Relaxed structures: Nb2C

The outermost plane of Nb on both faces of a (10-10) film of Nb2C was replaced by Ti, Ta or W. The film has 9 atoms in its cell. They relaxed, at the in-plane lattice that an earlier step gave it.

A (10-10) film of Nb2C, about 8 Å thick, relaxed in PBE (VASP):
9
Lattice="3.1319 0 0 0 4.9798 0 0 0 20.2328" pbc="T T F"
Nb 0 1.37 6.747
C 1.566 0.091 7.313
Nb 0 3.849 8.213
Nb 1.566 1.292 9.28
C 0 0 10.116
Nb 1.566 3.687 10.952
Nb 0 1.131 12.02
C 1.566 4.888 12.92
Nb 0 3.61 13.486

A (10-10) film of Nb2C, about 8 Å thick, with Ti for the outermost Nb, spin-polarized, relaxed in PBE (VASP):
9
Lattice="3.1319 0 0 0 4.9798 0 0 0 19.7237" pbc="T T F"
Ti 0 1.305 6.534
C 1.566 0.071 7.077
Nb 0 3.848 8.003
Nb 1.566 1.293 9
C 0 0 9.862
Nb 1.566 3.687 10.724
Nb 0 1.132 11.721
C 1.566 4.909 12.647
Ti 0 3.674 13.19

A (10-10) film of Nb2C, about 8 Å thick, with Ta for the outermost Nb, relaxed in PBE (VASP):
9
Lattice="3.1319 0 0 0 4.9798 0 0 0 19.7237" pbc="T T F"
Ta 0 1.393 6.493
C 1.566 0.113 7.05
Nb 0 3.855 7.941
Nb 1.566 1.288 9.029
C 0 0 9.862
Nb 1.566 3.692 10.694
Nb 0 1.125 11.783
C 1.566 4.867 12.674
Ta 0 3.587 13.231

A (10-10) film of Nb2C, about 8 Å thick, with W for the outermost Nb, relaxed in PBE (VASP):
9
Lattice="3.1319 0 0 0 4.9798 0 0 0 19.7237" pbc="T T F"
W 0 1.423 6.64
C 1.566 0.172 7.05
Nb 0 3.842 7.927
Nb 1.566 1.301 9.062
C 0 0 9.862
Nb 1.566 3.679 10.662
Nb 0 1.138 11.797
C 1.566 4.808 12.673
W 0 3.557 13.083
